Relaxed structures: CaMg2Zn3

In CaMg2Zn3, a fraction x of the Mg atoms was replaced by In. Every composition used one cell of 12 atoms with 4 of these sites, and the atoms and the lattice relaxed.

CaMg2Zn3 (P4/mmm), relaxed in r2SCAN (our DFT code):
{"group": "P4/mmm", "cell": {"a": 3.35, "c": 10.383}, "sites": [["Ca", "1a", 0, 0, 0], ["Mg", "2g", 0, 0, 0.3447], ["Zn", "1d", 0.5, 0.5, 0.5], ["Zn", "2h", 0.5, 0.5, 0.1965]]}

CaMg2Zn3 (P4/mmm), relaxed in PBEsol (our DFT code):
{"group": "P4/mmm", "cell": {"a": 3.334, "c": 10.314}, "sites": [["Ca", "1a", 0, 0, 0], ["Mg", "2g", 0, 0, 0.3439], ["Zn", "1d", 0.5, 0.5, 0.5], ["Zn", "2h", 0.5, 0.5, 0.1945]]}

CaMg2Zn3 (P4/mmm), relaxed in r2SCAN+SOC (our DFT code):
{"group": "P4/mmm", "cell": {"a": 3.353, "c": 10.362}, "sites": [["Ca", "1a", 0, 0, 0], ["Mg", "2g", 0, 0, 0.3448], ["Zn", "1d", 0.5, 0.5, 0.5], ["Zn", "2h", 0.5, 0.5, 0.1968]]}

CaMg2Zn3 (P4/mmm), relaxed in rMS-RPBEl (VASP):
{"group": "P4/mmm", "cell": {"a": 3.382, "c": 10.532}, "sites": [["Ca", "1a", 0, 0, 0], ["Mg", "2g", 0, 0, 0.3448], ["Zn", "1d", 0.5, 0.5, 0.5], ["Zn", "2h", 0.5, 0.5, 0.1958]]}

CaMg2Zn3 (P4/mmm), relaxed in HSE06 (our DFT code):
{"group": "P4/mmm", "cell": {"a": 3.399, "c": 10.526}, "sites": [["Ca", "1a", 0, 0, 0], ["Mg", "2g", 0, 0, 0.3443], ["Zn", "1d", 0.5, 0.5, 0.5], ["Zn", "2h", 0.5, 0.5, 0.1958]]}

CaMg2Zn3 (P4/mmm), relaxed in LDA (CP2K):
{"group": "P4/mmm", "cell": {"a": 3.313, "c": 10.208}, "sites": [["Ca", "1a", 0, 0, 0], ["Mg", "2g", 0, 0, 0.3431], ["Zn", "1d", 0.5, 0.5, 0.5], ["Zn", "2h", 0.5, 0.5, 0.1921]]}

Ca2Mg3InZn6 (I4mm), relaxed in PBEsol (our DFT code):
{"group": "I4mm", "cell": {"a": 4.82, "c": 20.128}, "sites": [["Ca", "2a", 0, 0, 0.0009], ["Ca", "2a", 0, 0, 0.4968], ["In", "2a", 0, 0, 0.1733], ["Mg", "2a", 0, 0, 0.3287], ["Mg", "2a", 0, 0, 0.6719], ["Mg", "2a", 0, 0, 0.8294], ["Zn", "4b", 0, 0.5, 0.0962], ["Zn", "4b", 0, 0.5, 0.2535], ["Zn", "4b", 0, 0.5, 0.3998]]}

CaMgInZn3 (I4/mmm), unstable to distortion according to a learned potential, relaxed in PBEsol (our DFT code):
{"group": "I4/mmm", "cell": {"a": 4.857, "c": 20.12}, "sites": [["Ca", "2a", 0, 0, 0], ["Ca", "2b", 0, 0, 0.5], ["In", "4e", 0, 0, 0.1734], ["Mg", "4e", 0, 0, 0.3288], ["Zn", "4d", 0, 0.5, 0.25], ["Zn", "8g", 0, 0.5, 0.0979]]}

CaMgInZn3 (I4/mmm), unstable to distortion according to a learned potential, relaxed in r2SCAN+SOC (our DFT code):
{"group": "I4/mmm", "cell": {"a": 4.87, "c": 20.341}, "sites": [["Ca", "2a", 0, 0, 0], ["Ca", "2b", 0, 0, 0.5], ["In", "4e", 0, 0, 0.1739], ["Mg", "4e", 0, 0, 0.3286], ["Zn", "4d", 0, 0.5, 0.25], ["Zn", "8g", 0, 0.5, 0.0987]]}

CaMgInZn3 (I4/mmm), unstable to distortion according to a learned potential, relaxed in rMS-RPBEl (VASP):
{"group": "I4/mmm", "cell": {"a": 4.951, "c": 20.438}, "sites": [["Ca", "2a", 0, 0, 0], ["Ca", "2b", 0, 0, 0.5], ["In", "4e", 0, 0, 0.1742], ["Mg", "4e", 0, 0, 0.3276], ["Zn", "4d", 0, 0.5, 0.25], ["Zn", "8g", 0, 0.5, 0.0997]]}

CaMgInZn3 (I4/mmm), unstable to distortion according to a learned potential, relaxed in HSE06 (our DFT code):
{"group": "I4/mmm", "cell": {"a": 4.959, "c": 20.504}, "sites": [["Ca", "2a", 0, 0, 0], ["Ca", "2b", 0, 0, 0.5], ["In", "4e", 0, 0, 0.1742], ["Mg", "4e", 0, 0, 0.3283], ["Zn", "4d", 0, 0.5, 0.25], ["Zn", "8g", 0, 0.5, 0.099]]}

CaMgInZn3 (I4/mmm), unstable to distortion according to a learned potential, relaxed in LDA (CP2K):
{"group": "I4/mmm", "cell": {"a": 4.822, "c": 19.831}, "sites": [["Ca", "2a", 0, 0, 0], ["Ca", "2b", 0, 0, 0.5], ["In", "4e", 0, 0, 0.1726], ["Mg", "4e", 0, 0, 0.3291], ["Zn", "4d", 0, 0.5, 0.25], ["Zn", "8g", 0, 0.5, 0.0972]]}

Ca2MgIn3Zn6 (I4mm), unstable to distortion according to a learned potential, relaxed in PBEsol (our DFT code):
{"group": "I4mm", "cell": {"a": 5.008, "c": 19.496}, "sites": [["Ca", "2a", 0, 0, 0.0016], ["Ca", "2a", 0, 0, 0.4988], ["In", "2a", 0, 0, 0.1699], ["In", "2a", 0, 0, 0.3285], ["In", "2a", 0, 0, 0.6733], ["Mg", "2a", 0, 0, 0.8287], ["Zn", "4b", 0, 0.5, 0.0989], ["Zn", "4b", 0, 0.5, 0.2513], ["Zn", "4b", 0, 0.5, 0.3995]]}

CaIn2Zn3 (P4/mmm), relaxed in r2SCAN (our DFT code):
{"group": "P4/mmm", "cell": {"a": 3.64, "c": 9.685}, "sites": [["Ca", "1a", 0, 0, 0], ["In", "2g", 0, 0, 0.3423], ["Zn", "1d", 0.5, 0.5, 0.5], ["Zn", "2h", 0.5, 0.5, 0.2052]]}

CaIn2Zn3 (P4/mmm), relaxed in PBEsol (our DFT code):
{"group": "P4/mmm", "cell": {"a": 3.608, "c": 9.615}, "sites": [["Ca", "1a", 0, 0, 0], ["In", "2g", 0, 0, 0.3414], ["Zn", "1d", 0.5, 0.5, 0.5], ["Zn", "2h", 0.5, 0.5, 0.2015]]}

CaIn2Zn3 (P4/mmm), relaxed in r2SCAN+SOC (our DFT code):
{"group": "P4/mmm", "cell": {"a": 3.636, "c": 9.687}, "sites": [["Ca", "1a", 0, 0, 0], ["In", "2g", 0, 0, 0.3426], ["Zn", "1d", 0.5, 0.5, 0.5], ["Zn", "2h", 0.5, 0.5, 0.2053]]}

CaIn2Zn3 (P4/mmm), relaxed in rMS-RPBEl (VASP):
{"group": "P4/mmm", "cell": {"a": 3.656, "c": 9.778}, "sites": [["Ca", "1a", 0, 0, 0], ["In", "2g", 0, 0, 0.3425], ["Zn", "1d", 0.5, 0.5, 0.5], ["Zn", "2h", 0.5, 0.5, 0.2026]]}

CaIn2Zn3 (P4/mmm), relaxed in HSE06 (our DFT code):
{"group": "P4/mmm", "cell": {"a": 3.683, "c": 9.824}, "sites": [["Ca", "1a", 0, 0, 0], ["In", "2g", 0, 0, 0.3424], ["Zn", "1d", 0.5, 0.5, 0.5], ["Zn", "2h", 0.5, 0.5, 0.2029]]}
